Tetragonal RuCuZn2 from first principles

RuCuZn2 was derived from RuCuZn2 (P4/mmm) by relaxing it anew from a structure of space group Fm-3m, then rearranging the Cu and Ru atoms into a pattern of space group P42/mmc.

How was it computed?
The geometry is from r2SCAN (VASP, 500 eV cutoff) under symmetry constraints. Single-point runs followed with rMS-RPBEl (VASP). Values from PBEsol (VASP) and the machine-learned potential MACE-MPA-0 follow a separate relaxation.

Computing times, on virtual CPUs of a shared Intel Xeon server
Method | k-points | One run
r2SCAN (VASP) | 5×5×5 | not given
r2SCAN (GPAW) | 5×5×5 | 35 min on 8 CPUs
PBEsol (VASP) | 5×5×5 | not given
rMS-RPBEl (VASP) | 5×5×5 | not given
MACE-MPA-0 | n/a | under 1 s on 1 CPU
PBEsol+DMFT (w2dynamics) | 6×6×6 | not given
One run is the wall time to compute the 16-atom cell from scratch, at fixed geometry with those k-points, plus any analysis of its bands, orbitals and charges, which differs between methods. DMFT's k-points and times are for primitive cells, which can have fewer atoms, and one run covers its bands and all the iterations of its loop.

r2SCAN tends to overstate a metal's moments. rMS-RPBEl is a regularised meta-GGA “made simple”, meant for molecules on metals. The density of states is a broadened average over interpolated bands, and can be 20% or more from the value at the Fermi level itself. Bulk RuCuZn2 (P42/mmc order) was computed with parallel spins. At its relaxed geometry under PBEsol, one antiparallel start ends about 20 meV per magnetic atom higher, and no other order was tried. That test may not hold for r2SCAN, which finds much larger moments.

What does the calculation predict?
Property | Method and value
Formation energy (eV/atom) | r2SCAN gives −0.051, PBEsol gives −0.012, MACE-MPA-0 gives −0.047
Spin moment per atom (μB) | r2SCAN gives 0.14, PBEsol gives 0.08, rMS-RPBEl gives 0.12
Volume per atom (Å³) | r2SCAN gives 13.05, PBEsol gives 12.85, MACE-MPA-0 gives 13.39
Bulk modulus (GPa) | MACE-MPA-0 gives 142
Density of states within 0.4 eV of E_F (states/eV per atom) | r2SCAN gives 0.47, PBEsol gives 0.60, rMS-RPBEl gives 0.53

It has no band gap in r2SCAN, and the states at the Fermi level are mainly Ru d. Dynamical mean-field theory (PBEsol+DMFT in w2dynamics; U = 4.7 eV and J = 0.62 eV on Ru d) describes the paramagnet at 600 K. Such results depend on U and J. The paramagnet is a Fermi liquid. It has a mass enhancement of 1.4 and no large unscreened d moment.

What is known of its stability?
At 0 K, MACE-MPA-0 finds it unstable, with imaginary vibration at the zone centre (down to 49i cm⁻¹).

Where are the atoms?
Tetragonal, P42/mmc (No. 131), with a = 6.088 Å, c = 5.632 Å
Cu 2c (0, 1/2, 0), 2b (1/2, 1/2, 0)
Ru 2a (0, 0, 0), 2d (1/2, 0, 0)
Zn 8n (0.254, 0.254, 1/4)